Relaxed structures: Hf4TiC2N3

A uniaxial stress strained Hf4TiC2N3 along [0001]. Positive strain is tensile. The atoms and the rest of the lattice relaxed, so that the only stress is the imposed one.

Hf4TiC2N3 (R3m), relaxed in PBEsol:
{"group": "R3m", "cell": {"a": 3.189, "c": 38.687}, "sites": [["C", "3a", 0, 0, 0.1012], ["C", "3a", 0, 0, 0.6973], ["Hf", "3a", 0, 0, 0.2036], ["Hf", "3a", 0, 0, 0.3992], ["Hf", "3a", 0, 0, 0.8006], ["Hf", "3a", 0, 0, 0.9975], ["N", "3a", 0, 0, 0.2965], ["N", "3a", 0, 0, 0.5028], ["N", "3a", 0, 0, 0.9024], ["Ti", "3a", 0, 0, 0.5988]]}

Hf4TiC2N3 (R3m), -1.5% uniaxial strain along [0001], relaxed in r2SCAN:
{"group": "R3m", "cell": {"a": 3.219, "c": 38.353}, "sites": [["C", "3a", 0, 0, 0.1014], ["C", "3a", 0, 0, 0.6972], ["Hf", "3a", 0, 0, 0.2038], ["Hf", "3a", 0, 0, 0.3992], ["Hf", "3a", 0, 0, 0.8005], ["Hf", "3a", 0, 0, 0.9974], ["N", "3a", 0, 0, 0.2966], ["N", "3a", 0, 0, 0.5029], ["N", "3a", 0, 0, 0.9021], ["Ti", "3a", 0, 0, 0.5987]]}

Hf4TiC2N3 (R3m), -1.5% uniaxial strain along [0001], relaxed in PBEsol:
{"group": "R3m", "cell": {"a": 3.2, "c": 38.11}, "sites": [["C", "3a", 0, 0, 0.1013], ["C", "3a", 0, 0, 0.6973], ["Hf", "3a", 0, 0, 0.2037], ["Hf", "3a", 0, 0, 0.3991], ["Hf", "3a", 0, 0, 0.8007], ["Hf", "3a", 0, 0, 0.9972], ["N", "3a", 0, 0, 0.2964], ["N", "3a", 0, 0, 0.5029], ["N", "3a", 0, 0, 0.9024], ["Ti", "3a", 0, 0, 0.5988]]}

Hf4TiC2N3 (R3m), -0.75% uniaxial strain along [0001], relaxed in r2SCAN:
{"group": "R3m", "cell": {"a": 3.214, "c": 38.645}, "sites": [["C", "3a", 0, 0, 0.3027], ["C", "3a", 0, 0, 0.8986], ["Hf", "3a", 0, 0, 0.0025], ["Hf", "3a", 0, 0, 0.1996], ["Hf", "3a", 0, 0, 0.6008], ["Hf", "3a", 0, 0, 0.7962], ["N", "3a", 0, 0, 0.098], ["N", "3a", 0, 0, 0.4971], ["N", "3a", 0, 0, 0.7034], ["Ti", "3a", 0, 0, 0.4013]]}

Hf4TiC2N3 (R3m), -0.75% uniaxial strain along [0001], relaxed in PBEsol:
{"group": "R3m", "cell": {"a": 3.194, "c": 38.401}, "sites": [["C", "3a", 0, 0, 0.3026], ["C", "3a", 0, 0, 0.8987], ["Hf", "3a", 0, 0, 0.0026], ["Hf", "3a", 0, 0, 0.1993], ["Hf", "3a", 0, 0, 0.6008], ["Hf", "3a", 0, 0, 0.7963], ["N", "3a", 0, 0, 0.0976], ["N", "3a", 0, 0, 0.4971], ["N", "3a", 0, 0, 0.7035], ["Ti", "3a", 0, 0, 0.4011]]}

Hf4TiC2N3 (R3m), +0.75% uniaxial strain along [0001], relaxed in r2SCAN:
{"group": "R3m", "cell": {"a": 3.204, "c": 39.229}, "sites": [["C", "3a", 0, 0, 0.3026], ["C", "3a", 0, 0, 0.8986], ["Hf", "3a", 0, 0, 0.0022], ["Hf", "3a", 0, 0, 0.1997], ["Hf", "3a", 0, 0, 0.6007], ["Hf", "3a", 0, 0, 0.7963], ["N", "3a", 0, 0, 0.098], ["N", "3a", 0, 0, 0.4971], ["N", "3a", 0, 0, 0.7032], ["Ti", "3a", 0, 0, 0.4013]]}

Hf4TiC2N3 (R3m), +0.75% uniaxial strain along [0001], relaxed in PBEsol:
{"group": "R3m", "cell": {"a": 3.183, "c": 38.981}, "sites": [["C", "3a", 0, 0, 0.3026], ["C", "3a", 0, 0, 0.8988], ["Hf", "3a", 0, 0, 0.0024], ["Hf", "3a", 0, 0, 0.1995], ["Hf", "3a", 0, 0, 0.6008], ["Hf", "3a", 0, 0, 0.7964], ["N", "3a", 0, 0, 0.0976], ["N", "3a", 0, 0, 0.4972], ["N", "3a", 0, 0, 0.7034], ["Ti", "3a", 0, 0, 0.4012]]}

Hf4TiC2N3 (R3m), +1.5% uniaxial strain along [0001], relaxed in r2SCAN:
{"group": "Cm", "cell": {"a": 5.542, "b": 3.199, "c": 13.303, "beta": 97.99}, "sites": [["C", "2a", 0.3026, 0, 0.9079], ["C", "2a", 0.3986, 0.5, 0.6959], ["Hf", "2a", 0.0023, 0, 0.0064], ["Hf", "2a", 0.1008, 0.5, 0.8023], ["Hf", "2a", 0.1997, 0, 0.5994], ["Hf", "2a", 0.2964, 0.5, 0.389], ["N", "2a", 0.098, 0, 0.294], ["N", "2a", 0.2031, 0.5, 0.1095], ["N", "2a", 0.4972, 0, 0.4915], ["Ti", "2a", 0.4013, 0, 0.204]]}

Hf4TiC2N3 (R3m), +1.5% uniaxial strain along [0001], relaxed in PBEsol:
{"group": "Cm", "cell": {"a": 5.505, "b": 3.178, "c": 13.218, "beta": 97.98}, "sites": [["C", "2a", 0.3026, 0, 0.9077], ["C", "2a", 0.3988, 0.5, 0.6964], ["Hf", "2a", 0.0024, 0, 0.007], ["Hf", "2a", 0.1008, 0.5, 0.8023], ["Hf", "2a", 0.1995, 0, 0.5987], ["Hf", "2a", 0.2964, 0.5, 0.3893], ["N", "2a", 0.0977, 0, 0.293], ["N", "2a", 0.2033, 0.5, 0.1102], ["N", "2a", 0.4973, 0, 0.4918], ["Ti", "2a", 0.4012, 0, 0.2037]]}

Hf4TiC2N3 (R3m), +1.5% uniaxial strain along [0001], other dimensions held, relaxed in r2SCAN:
{"group": "Cm", "cell": {"a": 5.558, "b": 3.209, "c": 13.303, "beta": 98.01}, "sites": [["C", "2a", 0.3026, 0, 0.9079], ["C", "2a", 0.3986, 0.5, 0.6959], ["Hf", "2a", 0.0022, 0, 0.0064], ["Hf", "2a", 0.1008, 0.5, 0.8023], ["Hf", "2a", 0.1997, 0, 0.5995], ["Hf", "2a", 0.2963, 0.5, 0.389], ["N", "2a", 0.0981, 0, 0.2942], ["N", "2a", 0.2031, 0.5, 0.1095], ["N", "2a", 0.4972, 0, 0.4915], ["Ti", "2a", 0.4013, 0, 0.204]]}

Hf4TiC2N3 (R3m), +1.5% uniaxial strain along [0001], other dimensions held, relaxed in PBEsol:
{"group": "Cm", "cell": {"a": 5.522, "b": 3.188, "c": 13.219, "beta": 98.0}, "sites": [["C", "2a", 0.3026, 0, 0.9078], ["C", "2a", 0.3988, 0.5, 0.6963], ["Hf", "2a", 0.0024, 0, 0.007], ["Hf", "2a", 0.1008, 0.5, 0.8023], ["Hf", "2a", 0.1995, 0, 0.5988], ["Hf", "2a", 0.2964, 0.5, 0.3892], ["N", "2a", 0.0977, 0, 0.2931], ["N", "2a", 0.2033, 0.5, 0.1101], ["N", "2a", 0.4973, 0, 0.4917], ["Ti", "2a", 0.4012, 0, 0.2037]]}
